Relaxed structures: Ti3IrSi4

One point defect at a time was put into Ti3IrSi4: Si vacancy (site 2 of 4); Si vacancy (site 4 of 4); Ti vacancy (site 1 of 3). The perfect cell has 32 atoms. Its lattice was held, and the atoms relaxed.

Ti3IrSi4 (Pm), relaxed in PBE (VASP):
{"group": "Pm", "cell": {"a": 4.94, "b": 3.785, "c": 6.228, "beta": 91.62}, "sites": [["Ir", "1b", 0.3744, 0.5, 0.6727], ["Si", "1a", 0.1553, 0, 0.4673], ["Si", "1a", 0.3554, 0, 0.9412], ["Si", "1b", 0.64, 0.5, 0.0446], ["Si", "1b", 0.8504, 0.5, 0.5518], ["Ti", "1a", 0.6394, 0, 0.322], ["Ti", "1a", 0.8601, 0, 0.8255], ["Ti", "1b", 0.125, 0.5, 0.1748]]}

A neutral Si vacancy (site 2 of 4) in Ti3IrSi4 (Pm), 32-atom cell, relaxed in r2SCAN (VASP):
31
Lattice="-4.8212 0 -6.1472 5.0075 0 -6.2901 4.9143 -7.5226 -0.0715" pbc="T T T"
Ti 0.789 -1.933 -11.382
Ti 3.294 -3.766 -10.463
Si 0.894 -3.777 -9.529
Si 4.431 -5.725 -9.135
Si -0.483 -1.798 -9.064
Ir 1.954 -5.645 -8.252
Ir 6.858 -5.573 -8.286
Ir 1.943 -1.949 -8.214
Ti 4.337 -3.783 -7.368
Ti -0.577 -3.739 -7.296
Ti -0.579 0 -7.334
Si 6.762 -3.752 -6.672
Si 1.833 0 -6.712
Si 1.847 -3.77 -6.6
Si -3.074 0 -6.478
Si 8.132 -5.639 -6.069
Si 3.235 -5.654 -5.998
Si 3.218 -1.883 -5.998
Si -1.68 -1.869 -5.927
Ti 5.61 -5.666 -5.205
Ti 0.696 -5.589 -5.163
Ti 0.696 -1.856 -5.134
Ti 3.154 0 -4.285
Ti 3.201 -3.757 -4.245
Ti -1.74 0 -4.18
Si 0.801 -3.746 -3.31
Si 0.791 0 -3.306
Si 4.203 -5.644 -2.842
Si -0.711 -1.879 -2.771
Ir 1.861 -1.878 -2.033
Ti -0.65 0 -1.058

A neutral Si vacancy (site 2 of 4) in Ti3IrSi4 (Pm), 32-atom cell, relaxed in PBE (VASP):
31
Lattice="-4.8491 0 -6.1588 5.029 0 -6.2962 4.9391 -7.5706 -0.0687" pbc="T T T"
Ti 0.793 -1.935 -11.394
Ti 3.304 -3.792 -10.473
Si 0.894 -3.802 -9.548
Si 4.445 -5.764 -9.15
Si -0.494 -1.807 -9.081
Ir 1.97 -5.68 -8.271
Ir 6.878 -5.614 -8.294
Ir 1.939 -1.957 -8.225
Ti 4.353 -3.803 -7.376
Ti -0.586 -3.767 -7.308
Ti -0.588 0 -7.343
Si 6.788 -3.776 -6.675
Si 1.834 0 -6.714
Si 1.849 -3.795 -6.607
Si -3.094 0 -6.495
Si 8.179 -5.676 -6.065
Si 3.256 -5.689 -5.997
Si 3.24 -1.895 -5.996
Si -1.683 -1.882 -5.928
Ti 5.642 -5.702 -5.212
Ti 0.703 -5.636 -5.167
Ti 0.703 -1.869 -5.143
Ti 3.165 0 -4.287
Ti 3.214 -3.779 -4.246
Ti -1.763 0 -4.182
Si 0.804 -3.769 -3.321
Si 0.791 0 -3.315
Si 4.212 -5.681 -2.849
Si -0.727 -1.889 -2.781
Ir 1.88 -1.89 -2.043
Ti -0.656 0 -1.063

A neutral Si vacancy (site 4 of 4) in Ti3IrSi4 (Pm), 32-atom cell, relaxed in r2SCAN (VASP):
31
Lattice="-4.8212 0 -6.1472 5.0075 0 -6.2901 4.9143 -7.5226 -0.0715" pbc="T T T"
Ti 0.784 -1.847 -11.387
Ti 3.297 -3.738 -10.499
Si 0.886 -3.734 -9.567
Si 0.895 -0.011 -9.499
Si 4.268 -5.642 -9.049
Si -0.605 -1.865 -8.957
Ir 1.887 -5.642 -8.406
Ir 6.88 -5.642 -8.34
Ir 1.951 -1.906 -8.231
Ti 4.35 -7.458 -7.337
Ti -0.542 -3.78 -7.291
Ti 4.35 -3.826 -7.337
Si 6.777 -3.76 -6.681
Si 1.939 -7.353 -6.581
Si 1.939 -3.93 -6.581
Si 1.863 -0.002 -6.61
Si 8.15 -5.642 -6.051
Si -1.698 -1.856 -5.956
Si 3.217 -1.905 -6.027
Ti 5.586 -5.642 -5.267
Ti 0.691 -1.914 -5.168
Ti 0.697 -5.642 -5.08
Ti 3.187 -3.727 -4.257
Ti 3.204 -0.024 -4.28
Ti -1.727 -0.035 -4.186
Si 0.802 -3.751 -3.28
Si 0.793 -0.028 -3.348
Si 4.2 -5.642 -2.935
Si -0.698 -1.897 -2.738
Ir 1.858 -1.856 -2.012
Ti 4.279 -7.504 -1.144

A neutral Si vacancy (site 4 of 4) in Ti3IrSi4 (Pm), 32-atom cell, relaxed in PBE (VASP):
31
Lattice="-4.8491 0 -6.1588 5.029 0 -6.2962 4.9391 -7.5706 -0.0687" pbc="T T T"
Ti 0.79 -1.856 -11.406
Ti 3.307 -3.762 -10.508
Si 0.886 -3.757 -9.589
Si 0.896 -0.013 -9.517
Si 4.278 -5.678 -9.067
Si -0.621 -1.878 -8.975
Ir 1.889 -5.678 -8.415
Ir 6.907 -5.678 -8.349
Ir 1.953 -1.922 -8.236
Ti 4.364 -7.505 -7.348
Ti 4.364 -3.85 -7.348
Ti -0.548 -3.804 -7.301
Si 6.803 -3.783 -6.684
Si 1.944 -7.396 -6.586
Si 1.944 -3.96 -6.586
Si 1.864 -0.002 -6.615
Si 8.192 -5.678 -6.047
Si -1.7 -1.867 -5.956
Si 3.24 -1.918 -6.024
Ti 5.614 -5.678 -5.276
Ti 0.7 -1.93 -5.178
Ti 0.697 -5.678 -5.09
Ti 3.203 -3.76 -4.26
Ti 3.217 -0.023 -4.281
Ti -1.737 -0.026 -4.192
Si 0.796 -0.028 -3.362
Si 0.806 -3.772 -3.289
Si 4.217 -5.678 -2.936
Si -0.711 -1.907 -2.748
Ir 1.863 -1.864 -2.008
Ti 4.301 -7.551 -1.142

A neutral Ti vacancy (site 1 of 3) in Ti3IrSi4 (Pm), 32-atom cell, relaxed in r2SCAN (VASP):
31
Lattice="-4.8212 0 -6.1472 5.0075 0 -6.2901 4.9143 -7.5226 -0.0715" pbc="T T T"
Ti 0.772 -1.875 -11.352
Ti 3.305 -3.818 -10.485
Si 0.889 -3.776 -9.503
Si 1.027 0 -9.532
Si 4.336 -5.667 -9.055
Si -0.579 -1.855 -8.983
Ir 1.971 -5.648 -8.29
Ir 6.873 -5.62 -8.324
Ir 1.958 -1.903 -8.253
Ti 4.327 -3.735 -7.388
Ti -0.587 -3.787 -7.317
Ti -0.585 0 -7.272
Si 6.785 -3.716 -6.688
Si 1.87 -3.807 -6.616
Si 1.844 0 -6.602
Si -3.023 0 -6.473
Si 8.145 -5.649 -6.095
Si 3.231 -1.873 -6.023
Si 3.232 -5.697 -5.869
Si -1.683 -1.826 -5.798
Ti 5.653 -5.583 -5.204
Ti 0.679 -5.648 -5.134
Ti 0.738 -1.939 -5.133
Ti 3.211 -3.705 -4.266
Ti 3.184 0 -4.279
Si 0.795 -3.746 -3.284
Si 0.733 0 -3.33
Si 4.115 -5.741 -3.018
Si -0.799 -1.781 -2.947
Ir 1.878 -1.875 -2.072
Ti -0.632 0 -1.08

A neutral Ti vacancy (site 1 of 3) in Ti3IrSi4 (Pm), 32-atom cell, relaxed in PBE (VASP):
31
Lattice="-4.8491 0 -6.1588 5.029 0 -6.2962 4.9391 -7.5706 -0.0687" pbc="T T T"
Ti 0.774 -1.892 -11.37
Ti 3.312 -3.842 -10.493
Si 1.046 0 -9.562
Si 0.885 -3.803 -9.52
Si 4.349 -5.707 -9.071
Si -0.59 -1.864 -9.002
Ir 1.973 -5.685 -8.307
Ir 6.897 -5.655 -8.331
Ir 1.958 -1.915 -8.262
Ti 4.342 -3.763 -7.397
Ti -0.598 -3.807 -7.328
Ti -0.591 0 -7.284
Si 6.813 -3.734 -6.691
Si 1.874 -3.837 -6.622
Si 1.847 0 -6.605
Si -3.047 0 -6.487
Si 8.191 -5.685 -6.092
Si 3.252 -1.886 -6.023
Si 3.254 -5.743 -5.853
Si -1.685 -1.827 -5.784
Ti 5.685 -5.62 -5.21
Ti 0.684 -5.679 -5.142
Ti 0.746 -1.951 -5.141
Ti 3.222 -3.728 -4.266
Ti 3.197 0 -4.279
Si 0.795 -3.768 -3.292
Si 0.74 0 -3.341
Si 4.118 -5.786 -3.031
Si -0.821 -1.785 -2.962
Ir 1.883 -1.886 -2.079
Ti -0.637 0 -1.081
